Relaxed structures: AuBr

Biaxial strain was applied to AuBr in the (001) plane. Positive strain is tensile. The atoms and the rest of the lattice relaxed, so that the only stress is the imposed one.

AuBr (I41/amd), relaxed in PBE+D3(BJ) (GPAW) (doubtful):
{"group": "I4_1/amd", "origin": 2, "cell": {"a": 7.021, "c": 9.139}, "sites": [["Au", "8d", 0, 0, 0.5], ["Br", "8e", 0, 0.25, 0.0625]]}

AuBr (I41/amd), -1.5% biaxial strain in the (001) plane, relaxed in PBE+D3(BJ) (GPAW) (doubtful):
{"group": "I4_1/amd", "origin": 2, "cell": {"a": 6.915, "c": 9.248}, "sites": [["Au", "8d", 0, 0, 0.5], ["Br", "8e", 0, 0.25, 0.0616]]}

AuBr (I41/amd), +1.5% biaxial strain in the (001) plane, relaxed in PBE+D3(BJ) (GPAW) (doubtful):
{"group": "I4_1/amd", "origin": 2, "cell": {"a": 7.126, "c": 9.041}, "sites": [["Au", "8d", 0, 0, 0.5], ["Br", "8e", 0, 0.25, 0.0636]]}

AuBr (I41/amd), +3% biaxial strain in the (001) plane, relaxed in PBE+D3(BJ) (GPAW) (doubtful):
{"group": "I4_1/amd", "origin": 2, "cell": {"a": 7.231, "c": 8.949}, "sites": [["Au", "8d", 0, 0, 0.5], ["Br", "8e", 0, 0.25, 0.065]]}

AuBr (I41/amd), +3% biaxial strain in the (001) plane, other dimensions held, relaxed in PBE+D3(BJ) (GPAW) (doubtful):
{"group": "I4_1/amd", "origin": 2, "cell": {"a": 7.231, "c": 9.139}, "sites": [["Au", "8d", 0, 0, 0.5], ["Br", "8e", 0, 0.25, 0.0682]]}
